Triclinic Ag4VFe3O8 from first principles

The starting structure is that of Cu4VFe3O8 (R-3m), with Cu replaced by Ag.

VASP relaxed the atoms and the lattice in PBE+U, with PBE PAW potentials (O, V_pv, Fe_pv, Ag), a 520 eV cutoff, Gaussian smearing of 0.05 eV, U = 3.25 eV on V d, U = 5.3 eV on Fe d and 8×8×8 k-points along the computed cell's own vectors. r2SCAN was run once at that geometry, with no U, from the same starting spins. The spins are collinear and spin–orbit coupling is left out, so no moment has an orbital part. An atom's moment is the part within a sphere round it, so the atoms' moments needn't add up to the cell's. In a test, such moments on V to Ni lay typically 0.2 to 0.4 μB from measured ordered moments. In a test, a search of spin orders like the one below ended with antiparallel spins for three in four known antiferromagnets, and with parallel ones for seven in eight ferromagnets.

Computing times, on virtual CPUs of a shared server
Method | k-points | Work | Runs | Total CPU time
PBE+U (VASP) | 8×8×8 | 1 cell of 16 atoms, relaxed | 14 | 53 h
r2SCAN (VASP) | 8×8×8 | 1 cell of 16 atoms, fixed geometry | 1 | 20 h
A total includes any relaxation, mostly from another method's geometry, and further runs for band edges, spin states, other properties or references, whose cells and meshes can differ.

The relaxed crystal lies within 0.1 Å of the higher symmetry R-3m. In a test of crystals so near a higher symmetry, about one in twenty had stopped over 1 meV per atom short of its minimum. The PBE+U formation energy is against the pure elements, each relaxed by the same method but with no U on V or Fe. It includes the fitted corrections of Wang et al. (2021) that the Materials Project uses: −0.687 eV for each O, −1.700 eV for each V and −2.256 eV for each Fe. In a test on known compounds, such values lay typically 0.05 eV per atom from measured enthalpies, and over 0.18 in one case of ten. It doesn't show whether the crystal is stable against other compounds.

Net spin moment of the 16-atom cell: PBE+U gives 3.00 μB, r2SCAN gives 2.98 μB
Formation energy: PBE+U gives −1.366 eV/atom
Volume: PBE+U gives 12.89 Å³ per atom

In PBE+U the state given has antiparallel spins that don't cancel, and a gap at the computed k-points. Its spins started with sizes of 3 μB on V and 5 μB on Fe. The crystal was first relaxed from a start with parallel spins, and one other pattern of signs was then tried at that geometry. That lay 6 meV per atom of Fe or V below the first state, so it was relaxed in its turn and was taken further. The first had parallel spins, with a net moment of 17.00 μB for this cell. So small a difference leaves the true order open. While the symmetry was kept, the lowest of these states had partly filled d levels and no gap. So it was relaxed again with no symmetry, which lets the d orbitals fill otherwise. That lowered it by 35 meV per atom, and gave the structure and values here. The orders weren't compared again. Any distortions of under 0.02 Å were then averaged out. The crystal started in the space group R-3m and ended in P1. That change may belong to this one state at 0 K, and need not be seen in a sample.

The crystal is triclinic (P1). Its 16-atom cell in JSON:
{"lattice_angstrom": [[1.5374, 2.6756, 0.004], [-1.5376, 2.6757, 0.0039], [0.0009, -1.7465, 25.0598]], "species": ["O", "O", "O", "O", "O", "O", "O", "O", "V", "Fe", "Fe", "Fe", "Ag", "Ag", "Ag", "Ag"], "fractional": [[0.8452, 0.8465, 0.5407], [0.6012, 0.5962, 0.7909], [0.3474, 0.3456, 0.0406], [0.0889, 0.092, 0.2903], [0.1472, 0.1489, 0.4584], [0.9085, 0.9035, 0.7088], [0.6548, 0.6528, 0.9585], [0.3961, 0.3993, 0.2082], [0.4961, 0.4978, 0.4996], [0.255, 0.2498, 0.7498], [0.0012, 0.9992, 0.9995], [0.7424, 0.7457, 0.2492], [0.1167, 0.1191, 0.3742], [0.878, 0.8765, 0.6249], [0.6274, 0.6246, 0.8747], [0.3723, 0.3726, 0.1244]]}

Spin moments in μB, in the same order of atoms:
PBE+U: 0.03 0.24 −0.24 0.24 0.03 0.24 −0.24 0.24 −1.88 4.30 −4.30 4.30 0.01 0.01 0.00 0.00
r2SCAN: 0.02 0.31 −0.31 0.30 0.02 0.30 −0.31 0.31 −1.81 4.14 −4.14 4.14 0.01 0.01 0.00 0.00